Tetragonal Mn3Co3Sn2 from first principles

Mn3Co3Sn2 was modelled from Mn3Co3Ga2 (P-4m2; itself made from Fe3Ga by substitution) by replacing Ga by Sn.

Method
Structure relaxed by PBEsol in the program VASP. Also run on that structure: revTPSS (VASP) and all-electron LDA (FLEUR). Relaxed separately: the machine-learned potential PET-OMat-S.

Computing times, on virtual CPUs of a shared server
Method | k-points | One run
PBEsol (VASP) | 10×10×5 | not given
LDA (FLEUR) | 10×10×5 | 18 min on 8 CPUs
revTPSS (VASP) | 10×10×5 | not given
PET-OMat-S | n/a | under 1 s on 1 CPU
One run is the wall time to compute the 8-atom cell from scratch, at fixed geometry with those k-points, plus any analysis of its bands, orbitals and charges, which differs between methods.

The density of states is a broadened average over interpolated bands, and can be 20% or more from the value at the Fermi level itself. The formation energy's elemental references include antiferromagnetic fcc Mn. The spins were started parallel, and another order may lie lower.

Properties
Property | Method and value
Formation energy (eV/atom) | PBEsol gives 0.085, PET-OMat-S gives 0.061
Spin moment per atom (μB) | PBEsol gives 1.52, revTPSS gives 1.57, LDA gives 1.33
Volume per atom (Å³) | PBEsol gives 13.34, PET-OMat-S gives 14.03
Bulk modulus (GPa) | PET-OMat-S gives 118
Density of states at E_F (states/eV per atom) | PBEsol gives 1.08, revTPSS gives 0.88, LDA gives 1.41

It has no band gap in PBEsol, and the states at the Fermi level are mainly Co d and Mn d.

Stability
At 0 K, PET-OMat-S finds no imaginary vibration in a supercell of 32 atoms. In PBEsol it is unstable against its elements.

Structure
{"space_group": "P-4m2 (No. 115)", "abc_angstrom": [3.725, 3.725, 7.692], "angles": [90, 90, 90], "sites": [["Mn", "1b", 0.5, 0.5, 0], ["Mn", "2g", 0, 0.5, 0.2562], ["Co", "2g", 0.5, 0, 0.2478], ["Co", "1c", 0.5, 0.5, 0.5], ["Sn", "1a", 0, 0, 0], ["Sn", "1d", 0, 0, 0.5]]}